Relaxed structures: La2GaAlO6

In La2GaAlO6, one La atom in 6 was replaced by Ca, Sr or Ba. All runs used one cell of 30 atoms, in which the atoms and the lattice relaxed.

Ca substituting for La in La2GaAlO6 (R-3), 1 in 6, relaxed in PBE (VASP):
30
Lattice="2.7478 4.7594 0 2.7478 -4.7594 0 0 0 -13.2744" pbc="T T T"
Ga 0 0 -13.237
O 3.065 -3.115 -12.176
O 1.265 -1.097 -12.176
O 3.913 -0.547 -12.176
La 2.748 1.586 -12.097
Al 2.748 -1.586 -11.042
O 1.585 -2.67 -9.978
O 4.268 -2.052 -9.978
O 2.391 -0.037 -9.978
Ca 0 0 -9.929
Ga 2.748 1.586 -8.881
La 2.748 -1.586 -7.826
O 3.981 0.514 -7.702
O 1.203 1.055 -7.702
O 3.06 3.19 -7.702
Al 0 0 -6.662
La 2.748 1.586 -5.564
O 2.447 -3.214 -5.544
O 4.308 -1.033 -5.544
O 1.489 -0.512 -5.544
Ga 2.748 -1.586 -4.433
La 0 0 -3.315
O 3.05 0.036 -3.299
O 1.254 2.1 -3.299
O 3.94 2.624 -3.299
Al 2.748 1.586 -2.205
La 2.748 -1.586 -1.071
O 1.549 0.549 -1.131
O 4.246 1.067 -1.131
O 2.449 3.144 -1.131

Sr substituting for La in La2GaAlO6 (R-3), 1 in 6, relaxed in PBE (VASP):
30
Lattice="2.7549 4.7717 0 2.7549 -4.7717 0 0 0 -13.3191" pbc="T T T"
Ga 0 0 -13.31
O 3.051 -3.122 -12.236
O 1.281 -1.081 -12.236
O 3.933 -0.569 -12.236
La 2.755 1.591 -12.164
Al 2.755 -1.591 -11.1
O 1.514 -2.55 -10.012
O 4.206 -2.185 -10.012
Sr 0 0 -9.986
O 2.545 -0.037 -10.012
Ga 2.755 1.591 -8.886
La 2.755 -1.591 -7.827
O 3.994 0.528 -7.705
O 1.215 1.049 -7.705
O 3.055 3.195 -7.705
Al 0 0 -6.662
O 2.452 -3.221 -5.552
O 4.318 -1.037 -5.552
O 1.494 -0.513 -5.552
La 2.755 1.591 -5.568
Ga 2.755 -1.591 -4.442
La 0 0 -3.331
O 3.062 0.036 -3.309
O 1.255 2.102 -3.309
O 3.948 2.634 -3.309
Al 2.755 1.591 -2.218
La 2.755 -1.591 -1.089
O 1.556 0.551 -1.141
O 4.255 1.072 -1.141
O 2.454 3.149 -1.141

Ba substituting for La in La2GaAlO6 (R-3), 1 in 6, spin-polarized, relaxed in PBE (VASP):
30
Lattice="2.7649 4.789 0 2.7649 -4.789 0 0 0 -13.4087" pbc="T T T"
O 3.058 -3.12 -12.364
O 1.299 -1.088 -12.364
O 3.938 -0.581 -12.364
La 2.765 1.596 -12.31
Al 2.765 -1.596 -11.211
O 1.463 -2.466 -10.086
O 4.169 -2.289 -10.086
Ba 0 0 -10.057
O 2.663 -0.034 -10.086
Ga 2.765 1.596 -8.913
La 2.765 -1.596 -7.814
O 3.994 0.538 -7.709
O 1.234 1.062 -7.709
O 3.067 3.19 -7.709
Al 0 0 -6.674
O 2.46 -3.229 -5.576
O 4.331 -1.044 -5.576
O 1.504 -0.516 -5.576
La 2.765 1.596 -5.588
Ga 2.765 -1.596 -4.456
La 0 0 -3.354
O 3.081 0.036 -3.331
O 1.256 2.102 -3.331
O 3.958 2.65 -3.331
Al 2.765 1.596 -2.244
O 1.566 0.554 -1.159
O 4.267 1.08 -1.159
O 2.461 3.156 -1.159
La 2.765 -1.596 -1.112
Ga 0 0 -0.021
